Computed properties of Co6InGa3Al2 (Cm)

This crystal was modelled from Mn3Ga2Al (Cmmm) by replacing 25% of the Ga by In in an ordered pattern, then replacing Mn by Co.

How was it computed?
Structure relaxed by PBEsol in the program VASP. Relaxed separately: the machine-learned potential SevenNet-l3i5 and r2SCAN (GPAW).

Computing times, on virtual CPUs of a shared Intel Xeon server
Method | k-points | One run
PBEsol (VASP) | 6×6×5 | not given
r2SCAN (GPAW) | 6×6×5 | 3 min on 8 CPUs
MS0 (VASP) | 6×6×5 | not given
SevenNet-l3i5 | n/a | 1.1 s on 1 CPU
PBEsol+DMFT (w2dynamics) | 8×8×6 | not given
One run is the wall time to compute the 12-atom cell from scratch, at fixed geometry with those k-points, plus any analysis of its bands, orbitals and charges, which differs between methods. DMFT's k-points and times are for primitive cells, which can have fewer atoms, and one run covers its bands and all the iterations of its loop.

The cell's proportions changed by 33% as it relaxed. The properties listed below are for a state with no moment on Co. The density of states is a broadened average over interpolated bands, and can be 20% or more from the value at the Fermi level itself.

Where are the atoms?
data_Co6InGa3Al2
_symmetry_space_group_name_H-M 'Cm'
_symmetry_Int_Tables_number 8
_cell_length_a 8.141
_cell_length_b 5.774
_cell_length_c 6.422
_cell_angle_alpha 90
_cell_angle_beta 108.3
_cell_angle_gamma 90
loop_
_atom_site_label
_atom_site_fract_x
_atom_site_fract_y
_atom_site_fract_z
Al1 0.9998 0 0.9972
Al2 0.4997 0 0.0014
Co1 0.2475 0.2431 0.9906
Co2 0.4188 0.2417 0.6745
Co3 0.0838 0.2501 0.3356
In1 0.8328 0 0.3313
Ga1 0.3321 0 0.3286
Ga2 0.1667 0 0.668
Ga3 0.6687 0 0.6723

What does the calculation predict?
Property | Method and value
Formation energy (eV/atom) | PBEsol gives −0.326, SevenNet-l3i5 gives −0.319, r2SCAN gives −0.184
Volume per atom (Å³) | PBEsol gives 11.94, SevenNet-l3i5 gives 12.43, r2SCAN gives 12.06
Bulk modulus (GPa) | SevenNet-l3i5 gives 173
Density of states within 0.4 eV of E_F (states/eV per atom) | PBEsol gives 0.62, r2SCAN gives 0.59

It has no band gap in PBEsol, and the states at the Fermi level are mainly Co d. Dynamical mean-field theory (PBEsol+DMFT in w2dynamics; U = 7.3 eV and J = 0.88 eV on Co d) describes the paramagnet at 600 K. Such results depend on U and J. The paramagnet is a Fermi liquid. It has a mass enhancement of 1.5 and no large unscreened d moment.

What is known of its stability?
At 0 K, SevenNet-l3i5 finds no imaginary vibration in a supercell of 48 atoms.